Relaxed structures: TiCrCN

Films of TiCrCN with (11-20) faces were cut to different thicknesses. Each has the bulk's composition, and bare surfaces. The in-plane lattice was held at the bulk's, and all atoms relaxed.

The (11-20) surface of TiCrCN (R3m), 4.4 Å film, spin-polarized, not the ground state, relaxed in PBEsol:
12
Lattice="5.0236 0.0016 0 -1.7422 4.8165 0 0 0 15.9602" pbc="T T F"
C -0.639 2.318 6.416
N 2.447 0.048 6.53
Ti 2.314 3.672 6.572
Cr 0.824 1.231 6.802
Ti 3.31 1.204 7.98
N 1.653 2.448 7.98
Cr -0.095 3.538 7.98
C 3.287 4.771 7.98
Cr 0.824 1.231 9.158
N 2.447 0.048 9.43
Ti 2.314 3.672 9.388
C -0.639 2.318 9.544

The (11-20) surface of TiCrCN (R3m), 5.9 Å film, spin-polarized, not the ground state, relaxed in PBEsol:
16
Lattice="5.0236 0.0016 0 -1.7422 4.8165 0 0 0 17.4403" pbc="T T F"
N 2.424 0.062 6.51
C -0.698 2.362 6.471
Ti 2.301 3.682 6.582
Cr 0.908 1.166 6.911
Cr -0.131 3.538 7.734
Ti 3.343 1.192 7.947
N 1.646 2.492 7.94
C -1.691 4.777 7.994
C -0.82 2.369 9.447
N 2.517 0.084 9.5
Ti 2.472 3.6 9.493
Cr 0.74 1.13 9.706
Cr 0.037 3.574 10.53
Ti 3.172 1.273 10.858
N 1.553 2.47 10.93
C -1.569 4.77 10.969

The (11-20) surface of TiCrCN (R3m), 7.4 Å film, spin-polarized, not the ground state, relaxed in PBEsol:
20
Lattice="5.0236 0.0016 0 -1.7422 4.8165 0 0 0 18.9204" pbc="T T F"
N 2.459 0.056 6.511
C -0.749 2.416 6.478
Ti 2.293 3.658 6.601
Cr 0.939 1.129 6.838
Cr -0.161 3.514 7.729
Ti 3.328 1.182 7.981
N 1.612 2.43 7.979
C -1.7 4.784 7.965
N 2.573 0.099 9.46
Cr 0.787 1.223 9.46
C -0.755 2.489 9.46
Ti 2.48 3.62 9.46
Ti 3.328 1.182 10.939
N 1.612 2.43 10.942
C -1.7 4.784 10.956
Cr -0.161 3.514 11.192
Cr 0.939 1.129 12.083
Ti 2.293 3.658 12.32
N 2.459 0.056 12.41
C -0.749 2.416 12.443

The (11-20) surface of TiCrCN (R3m), 8.9 Å film, spin-polarized, not the ground state, relaxed in PBEsol:
24
Lattice="5.0236 0.0016 0 -1.7422 4.8165 0 0 0 20.4005" pbc="T T F"
N 2.441 0.047 6.514
C -0.76 2.386 6.473
Ti 2.29 3.655 6.603
Cr 0.936 1.121 6.854
Cr -0.166 3.486 7.713
Ti 3.311 1.169 7.987
N 1.615 2.446 7.972
C -1.704 4.779 7.963
Cr 0.803 1.234 9.427
C -0.767 2.481 9.432
N 2.532 0.051 9.527
Ti 2.493 3.644 9.476
Ti 3.364 1.236 10.924
N 1.661 2.459 10.874
C 0.104 0.072 10.968
Cr -0.068 3.642 10.974
N 2.486 0.038 12.429
C -0.833 2.371 12.437
Ti 2.44 3.577 12.413
Cr 0.705 1.078 12.688
Cr 0.065 3.529 13.546
Ti 3.161 1.247 13.797
N 1.57 2.455 13.886
C -1.631 4.794 13.928
